Relaxed structures: LuAlO3

Films of LuAlO3 with (001) faces were cut to different thicknesses. Each has the bulk's composition, and bare surfaces. Indices refer to the conventional cell of the ordered crystal (Pnma). The in-plane lattice was held at the bulk's, and all atoms relaxed.

LuAlO3 (Pnma), relaxed in r2SCAN (VASP):
{"group": "Pnma", "cell": {"a": 5.331, "b": 7.31, "c": 5.104}, "sites": [["Al", "4a", 0, 0, 0], ["Lu", "4c", 0.062, 0.25, 0.4848], ["O", "4c", 0.0278, 0.75, 0.0946], ["O", "8d", 0.2016, 0.5492, 0.6999]]}

LuAlO3 (Pnma), relaxed in PBEsol (VASP):
{"group": "Pnma", "cell": {"a": 5.334, "b": 7.308, "c": 5.091}, "sites": [["Al", "4a", 0, 0, 0], ["Lu", "4c", 0.0639, 0.25, 0.4834], ["O", "4c", 0.0292, 0.75, 0.0979], ["O", "8d", 0.2005, 0.5508, 0.6987]]}

The (001) surface of LuAlO3 (Pnma), 5.1 Å film, relaxed in r2SCAN (VASP):
20
Lattice="5.3312 0 0 0 7.3104 0 0 0 17.5678" pbc="T T F"
O 1.238 0 6.593
O 1.238 3.655 6.593
Lu 0.24 1.828 7.301
Lu 0.24 5.483 7.301
Al 2.502 0 7.847
Al 2.502 3.655 7.847
O 4.29 0 7.919
O 4.29 3.655 7.919
O 2.393 1.828 8.055
O 2.393 5.483 8.055
O 5.058 1.828 9.513
O 5.058 5.483 9.513
O 1.625 0 9.649
O 1.625 3.655 9.649
Al 5.167 0 9.721
Al 5.167 3.655 9.721
Lu 2.906 1.828 10.267
Lu 2.906 5.483 10.267
O 3.903 0 10.975
O 3.903 3.655 10.975

The (001) surface of LuAlO3 (Pnma), 5.1 Å film, relaxed in PBEsol (VASP):
20
Lattice="5.3344 0 0 0 7.3091 0 0 0 17.5678" pbc="T T F"
O 1.235 0 6.596
O 1.235 3.655 6.596
Lu 0.25 1.827 7.302
Lu 0.25 5.482 7.302
Al 2.505 0 7.853
O 4.297 0 7.891
Al 2.505 3.655 7.853
O 4.297 3.654 7.891
O 2.383 1.827 8.074
O 2.383 5.482 8.074
O 5.05 1.827 9.494
O 5.05 5.482 9.494
O 1.63 0 9.677
Al 5.172 0 9.715
O 1.63 3.654 9.677
Al 5.172 3.655 9.715
Lu 2.917 1.827 10.265
Lu 2.917 5.482 10.265
O 3.902 0 10.972
O 3.902 3.655 10.972

The (001) surface of LuAlO3 (Pnma), 7.6 Å film, relaxed in r2SCAN (VASP):
30
Lattice="5.3312 0 0 0 7.3104 0 0 0 20.1131" pbc="T T F"
O 0.964 3.823 6.622
O 0.964 7.143 6.622
O 2.562 1.828 7.215
Lu 0.307 1.828 7.36
Lu 5.201 5.483 7.439
Al 2.513 3.656 7.579
O 2.958 5.483 7.615
Al 2.513 7.309 7.579
O 4.245 0.334 8.439
O 4.245 3.321 8.439
O 1.61 0.264 9.151
O 1.61 3.391 9.151
O 0.161 5.483 9.603
Lu 3.035 1.828 9.82
Al 0 0 10.057
Al 0 3.655 10.057
Lu 2.296 5.483 10.293
O 5.17 1.828 10.51
O 3.721 3.919 10.962
O 3.721 7.047 10.962
O 1.086 3.99 11.674
O 1.086 6.976 11.674
Al 2.818 0.001 12.534
O 2.373 1.828 12.498
Al 2.818 3.654 12.534
Lu 0.13 1.828 12.674
Lu 5.024 5.483 12.753
O 2.769 5.483 12.898
O 4.367 0.168 13.491
O 4.367 3.488 13.491

The (001) surface of LuAlO3 (Pnma), 7.6 Å film, relaxed in PBEsol (VASP):
30
Lattice="5.3344 0 0 0 7.3091 0 0 0 20.1131" pbc="T T F"
O 0.954 3.822 6.63
O 0.954 7.142 6.63
O 2.563 1.827 7.218
Lu 0.327 1.827 7.386
Lu 5.211 5.482 7.442
Al 2.519 3.664 7.573
O 2.987 5.482 7.583
Al 2.519 7.3 7.573
O 4.252 0.344 8.439
O 4.252 3.311 8.439
O 1.617 0.272 9.156
O 1.617 3.382 9.156
O 0.172 5.482 9.592
Lu 3.052 1.827 9.785
Al 0 0 10.057
Al 0 3.655 10.057
Lu 2.283 5.482 10.328
O 5.163 1.827 10.521
O 3.718 3.927 10.957
O 3.718 7.037 10.957
O 1.082 3.998 11.674
O 1.082 6.965 11.674
Al 2.816 0.009 12.54
O 2.347 1.827 12.531
Al 2.816 3.645 12.54
Lu 0.124 1.827 12.671
Lu 5.008 5.482 12.727
O 2.771 5.482 12.895
O 4.38 0.167 13.483
O 4.38 3.487 13.483

The (001) surface of LuAlO3 (Pnma), 10.2 Å film, relaxed in r2SCAN (VASP):
40
Lattice="5.3312 0 0 0 7.3104 0 0 0 22.6583" pbc="T T F"
O 0.953 3.816 6.639
O 0.953 7.15 6.639
O 2.6 1.828 7.108
Lu 0.307 1.828 7.417
Lu 5.198 5.483 7.413
Al 2.521 0.043 7.57
Al 2.521 3.612 7.57
O 2.932 5.483 7.67
O 4.228 0.332 8.486
O 4.228 3.323 8.486
O 1.616 0.316 9.135
O 1.616 3.339 9.135
O 0.191 5.483 9.545
Lu 3.033 1.828 9.944
Al 0.003 0 10.054
Al 0.003 3.655 10.054
Lu 2.366 5.483 10.109
O 5.182 1.828 10.543
O 3.764 4.047 11.061
O 3.764 6.919 11.061
O 1.099 4.047 11.597
O 1.099 6.919 11.597
O 2.517 1.828 12.116
Lu 5.032 5.483 12.549
Al 2.669 0 12.605
Al 2.669 3.655 12.605
Lu 0.367 1.828 12.714
O 2.857 5.483 13.114
O 4.282 0.316 13.523
O 4.282 3.339 13.523
O 1.563 0.332 14.172
O 1.563 3.323 14.172
O 0.266 5.483 14.988
Al 5.187 0.043 15.088
Al 5.187 3.612 15.088
Lu 2.972 1.828 15.241
Lu 2.532 5.483 15.245
O 5.266 1.828 15.551
O 3.619 3.816 16.019
O 3.619 7.15 16.019

The (001) surface of LuAlO3 (Pnma), 10.2 Å film, relaxed in PBEsol (VASP):
40
Lattice="5.3344 0 0 0 7.3091 0 0 0 22.6583" pbc="T T F"
O 0.943 3.818 6.655
O 0.943 7.146 6.655
O 2.59 1.827 7.102
Lu 0.32 1.827 7.44
Lu 5.199 5.482 7.415
Al 2.524 0.043 7.575
Al 2.524 3.612 7.575
O 2.948 5.482 7.678
O 4.231 0.345 8.491
O 4.231 3.309 8.491
O 1.623 0.326 9.15
O 1.623 3.328 9.15
O 0.202 5.482 9.528
Lu 3.039 1.827 9.943
Al 0.002 0 10.056
Al 0.002 3.654 10.056
Lu 2.362 5.482 10.114
O 5.177 1.827 10.559
O 3.765 4.062 11.06
O 3.765 6.902 11.06
O 1.097 4.062 11.599
O 1.097 6.902 11.599
O 2.51 1.827 12.099
Lu 5.029 5.482 12.544
Al 2.669 0 12.602
Al 2.669 3.654 12.602
Lu 0.371 1.827 12.715
O 2.869 5.482 13.13
O 4.29 0.326 13.509
O 4.29 3.328 13.509
O 1.564 0.345 14.167
O 1.564 3.309 14.167
O 0.281 5.482 14.98
Al 5.192 0.043 15.083
Al 5.192 3.612 15.083
Lu 2.987 1.827 15.218
Lu 2.532 5.482 15.243
O 5.257 1.827 15.557
O 3.61 3.818 16.003
O 3.61 7.146 16.003
